Relaxed structures: GaAlSb2

A uniaxial stress strained GaAlSb2 along [1-100]. Positive strain is tensile. The atoms and the rest of the lattice relaxed, so that the only stress is the imposed one.

GaAlSb2 (P3m1), +0.5% uniaxial strain along [1-100], relaxed in LDA (VASP):
{"group": "Cm", "cell": {"a": 7.476, "b": 4.288, "c": 7.078, "beta": 90.01}, "sites": [["Al", "2a", 0.3334, 0, 0.9998], ["Ga", "2a", 0.4999, 0.5, 0.5008], ["Sb", "2a", 0.0008, 0, 0.8729], ["Sb", "2a", 0.3325, 0, 0.3764]]}

GaAlSb2 (P3m1), +1% uniaxial strain along [1-100], relaxed in LDA (VASP):
{"group": "Cm", "cell": {"a": 7.513, "b": 4.281, "c": 7.072, "beta": 90.01}, "sites": [["Al", "2a", 0.3334, 0, 0.9996], ["Ga", "2a", 0.4999, 0.5, 0.5006], ["Sb", "2a", 0.0016, 0, 0.8731], ["Sb", "2a", 0.3318, 0, 0.3765]]}

GaAlSb2 (P3m1), +1.5% uniaxial strain along [1-100], relaxed in LDA (VASP):
{"group": "Cm", "cell": {"a": 7.55, "b": 4.275, "c": 7.066, "beta": 90.02}, "sites": [["Al", "2a", 0.3334, 0, 0.9994], ["Ga", "2a", 0.4998, 0.5, 0.5004], ["Sb", "2a", 0.0023, 0, 0.8733], ["Sb", "2a", 0.3311, 0, 0.3767]]}

GaAlSb2 (P3m1), +1.5% uniaxial strain along [1-100], other dimensions held, relaxed in LDA (VASP):
{"group": "Cm", "cell": {"a": 7.55, "b": 4.295, "c": 7.083, "beta": 90.0}, "sites": [["Al", "2a", 0.3333, 0, 0.0007], ["Ga", "2a", 0.4999, 0.5, 0.4996], ["Sb", "2a", 0.0017, 0, 0.1266], ["Sb", "2a", 0.3317, 0, 0.6233]]}
